Trigonal La2FeBiO6 from first principles

La2FeBiO6 was built from La2FeAlO6 (R-3; itself made from LaAlO3 by substitution) by replacing Al by Bi.

The geometry is from PBE (our DFT code, 420 eV cutoff) under symmetry constraints. Single-point runs followed with the hybrid r2SCANh (our DFT code). Values from the machine-learned potential CHGNet 0.3.0 follow a separate relaxation.

Computing times, on virtual CPUs of a shared Intel Xeon (Granite Rapids) server
Method | k-points | One run
PBE (our DFT code) | 5×5×5 | 1.7 min on 1 CPU
r2SCAN (VASP) | 5×5×5 | not given
r2SCANh (our DFT code) | 3×3×3 | 6.8 min on 1 CPU
CHGNet 0.3.0 | n/a | under 1 s on 1 CPU
One run is the wall time to compute the 10-atom cell from scratch, at fixed geometry with those k-points, plus any analysis of its bands, orbitals and charges, which differs between methods.

The r2SCANh k-mesh misses a band edge, which was reached by a step of 0.48 eV along the PBE bands. Spin-orbit coupling is left out of the properties listed below, though the crystal holds Bi. Bulk La2FeBiO6 was computed with parallel spins. At its relaxed geometry under PBE, the lower of two antiparallel starts ends about 50 meV per magnetic atom lower, so the moment, gap and stability given are not the ground state's.

The crystal is trigonal (R-3). Its primitive cell in POSCAR format:
La2FeBiO6
1.0
-3.0264 -1.7473 4.7067
3.0264 -1.7473 4.7067
0 3.4946 4.7067
O Bi Fe La
6 1 1 2
Direct
0.7964 0.1203 0.3422
0.3422 0.7964 0.1203
0.1203 0.3422 0.7964
0.2036 0.8797 0.6578
0.8797 0.6578 0.2036
0.6578 0.2036 0.8797
0.5 0.5 0.5
0 0 0
0.7708 0.7708 0.7708
0.2292 0.2292 0.2292

Property | Method and value
Band gap (eV) | PBE gives 0.16, r2SCANh gives 2.00
Formation energy (eV/atom) | PBE gives −2.222
Spin moment per atom (μB) | PBE gives 0.50, r2SCANh gives 0.50
Volume per atom (Å³) | PBE gives 14.93, CHGNet 0.3.0 gives 14.81
Bulk modulus (GPa) | PBE gives 103

The PBE gap is so narrow that the bands may be crossed or inverted.

At 0 K, PBE finds no imaginary vibration at the zone centre, though CHGNet 0.3.0 finds it unstable against strain.